Ca3Hg3AsP2 (P-6)

This crystal was derived from CaHgAs (P-62m; itself made from CaAgAs by substitution) by replacing 66.7% of the As by P in an ordered pattern.

VASP relaxed the cell in PBEsol, with PBE PAW potentials (P, Ca_sv, As, Hg), a 450 eV cutoff, Gaussian smearing of 0.1 eV. A copy was also relaxed with the machine-learned potential PET-OMAD-S.

Computing times, on virtual CPUs of a shared server
Method | k-points | One run
PBEsol (VASP) | 5×5×8 | 2.4 min on 1 CPU
PET-OMAD-S | n/a | under 1 s on 1 CPU
One run is the wall time to compute the 9-atom cell from scratch, at fixed geometry with those k-points, plus any analysis of its bands, orbitals and charges, which differs between methods.

A machine-learned potential finds that this structure, once disturbed, distorts and gains at least 10 meV per atom. The density of states is a broadened average over interpolated bands, and can be 20% or more from the value at the Fermi level itself. The formation energy's elemental references include orthorhombic P. The k-mesh alone can make changes of about 3% in the density of states, so its trend here is hardly resolved.

Formation energy (eV/atom): PBEsol gives −0.630, PET-OMAD-S gives −0.634
Volume per atom (Å³): PBEsol gives 22.43, PET-OMAD-S gives 22.18
Density of states within 0.4 eV of E_F (states/eV per atom): PBEsol gives 0.38

It has no band gap in PBEsol.

At 0 K, PET-OMAD-S finds it unstable, with imaginary vibration at the zone centre (down to 107i cm⁻¹).

The crystal is hexagonal (P-6). Its primitive cell in extended XYZ format, in Å:
9
Lattice="7.4886 0 0 -3.7443 6.4853 0 0 0 4.1564" pbc="T T T"
Ca -2.216 3.918 2.078
Ca 1.459 2.607 2.078
Ca 0.757 6.445 2.078
P 0 0 2.078
P 0 4.324 0
As 3.744 2.162 0
Hg -0.932 1.662 0
Hg 2.771 4.847 0
Hg -1.839 6.462 0